Relaxed structures: Zr

Films of Zr with (0001) faces were cut to different thicknesses. Each has the bulk's composition, and bare surfaces. The in-plane lattice was held at the bulk's, and all atoms relaxed.

The (0001) surface of Zr (P63/mmc), 7.7 Å film, relaxed in PBEsol (Quantum ESPRESSO):
3
Lattice="3.1832 0 0 -1.5916 2.7567 0 0 0 18.1192" pbc="T T F"
Zr 1.592 0.919 6.593
Zr 0 1.838 9.06
Zr 1.592 0.919 11.526

The (0001) surface of Zr (P63/mmc), 12.8 Å film, relaxed in PBEsol (Quantum ESPRESSO):
5
Lattice="3.1832 0 0 -1.5916 2.7567 0 0 0 23.2384" pbc="T T F"
Zr 1.592 0.919 6.614
Zr 0 1.838 9.012
Zr 1.592 0.919 11.619
Zr 0 1.838 14.227
Zr 1.592 0.919 16.624

The (0001) surface of Zr (P63/mmc), 15.4 Å film, relaxed in PBEsol (Quantum ESPRESSO):
6
Lattice="3.1832 0 0 -1.5916 2.7567 0 0 0 25.798" pbc="T T F"
Zr 1.592 0.919 6.616
Zr 0 1.838 9.022
Zr 1.592 0.919 11.616
Zr 0 1.838 14.182
Zr 1.592 0.919 16.776
Zr 0 1.838 19.182
